Relaxed structures: Hf2Zr3S10

The amount of As in a sheet of Hf2Zr3S10 was varied, by putting it in place of one S atom (site 1 of 5) in cells of 30 and 15 atoms. In each cell the atoms and the in-plane lattice relaxed.

As substituting for S (site 1 of 5) in a sheet of Hf2Zr3S10, 5% As, spin-polarized, relaxed in r2SCAN:
30
Lattice="16.0066 0.0072 0 -0.8402 7.2772 0 0 0 15.9314" pbc="T T F"
S 4.23 0.488 6.496
S 10.515 1.216 6.527
S 0.84 1.941 6.518
S 7.169 2.684 6.506
S 13.467 3.405 6.535
S 3.824 4.129 6.507
S 10.08 4.856 6.531
S 0.422 5.579 6.519
S 6.752 6.298 6.506
S 13.047 7.037 6.534
Hf 6.34 0.732 7.913
Zr 2.973 2.184 7.946
Hf 9.256 2.906 7.939
Hf 8.833 6.56 7.94
Zr 0 -0.001 7.966
Zr 12.631 1.461 7.988
Zr -0.413 3.641 7.966
Hf 5.907 4.369 7.951
Zr 12.205 5.097 7.991
Zr 2.552 5.83 7.95
S 2.121 0.245 9.395
S 14.743 1.705 9.416
S 5.09 2.429 9.375
S 11.335 3.15 9.408
S 1.706 3.882 9.396
S 7.985 4.61 9.409
S 14.321 5.344 9.418
S 4.67 6.07 9.374
S 10.912 6.797 9.409
As 8.396 0.973 9.642

As substituting for S (site 1 of 5) in a sheet of Hf2Zr3S10, 5% As, spin-polarized, relaxed in PBE:
30
Lattice="15.9788 0.0063 0 -0.8391 7.271 0 0 0 15.9314" pbc="T T F"
S 4.212 0.486 6.48
S 10.508 1.216 6.507
S 0.834 1.94 6.512
S 7.155 2.684 6.478
S 13.444 3.404 6.529
S 3.806 4.124 6.492
S 10.072 4.853 6.513
S 0.417 5.574 6.513
S 6.738 6.29 6.478
S 13.026 7.029 6.528
Hf 6.328 0.731 7.897
Zr 2.966 2.181 7.949
Hf 9.243 2.904 7.929
Hf 5.894 4.365 7.944
Hf 8.821 6.554 7.93
Zr 12.614 1.459 7.992
Zr -0.411 3.638 7.974
Zr 12.185 5.09 7.999
Zr 2.546 5.825 7.955
Zr -0.839 7.27 7.973
S 2.119 0.245 9.411
S 14.718 1.703 9.436
S 5.083 2.424 9.385
S 11.314 3.144 9.424
S 1.705 3.878 9.414
S 7.972 4.606 9.418
S 14.296 5.339 9.439
S 4.663 6.067 9.385
S 10.889 6.794 9.425
As 8.379 0.972 9.661

As substituting for S (site 1 of 5) in a sheet of Hf2Zr3S10, 10% As, relaxed in r2SCAN:
15
Lattice="16.1119 0.0259 0 -0.4186 3.6229 0 0 0 15.9314" pbc="T T F"
S 4.267 0.493 6.456
S 0.844 1.933 6.463
S 13.548 3.401 6.519
S 10.577 1.222 6.58
S 7.248 2.673 6.555
Zr 0.004 0 7.915
Hf 6.34 0.733 7.914
Zr 2.98 2.18 7.895
Zr 12.734 1.471 8.003
Hf 9.347 2.916 8.004
S 2.126 0.246 9.343
S 14.87 1.718 9.389
S 5.076 2.422 9.352
S 11.457 3.159 9.433
As 8.435 0.975 9.665

As substituting for S (site 1 of 5) in a sheet of Hf2Zr3S10, 10% As, relaxed in PBE:
15
Lattice="16.0712 0.0244 0 -0.4179 3.6167 0 0 0 15.9314" pbc="T T F"
S 4.238 0.49 6.432
S 0.832 1.929 6.473
S 7.233 2.668 6.495
S 13.515 3.394 6.532
S 10.57 1.221 6.555
Zr 0.003 0 7.942
Hf 6.324 0.731 7.869
Zr 2.971 2.176 7.903
Zr 12.699 1.467 8.026
Hf 9.317 2.909 7.981
S 5.084 2.42 9.347
S 2.133 0.246 9.37
S 14.831 1.714 9.429
S 11.409 3.151 9.457
As 8.413 0.972 9.674
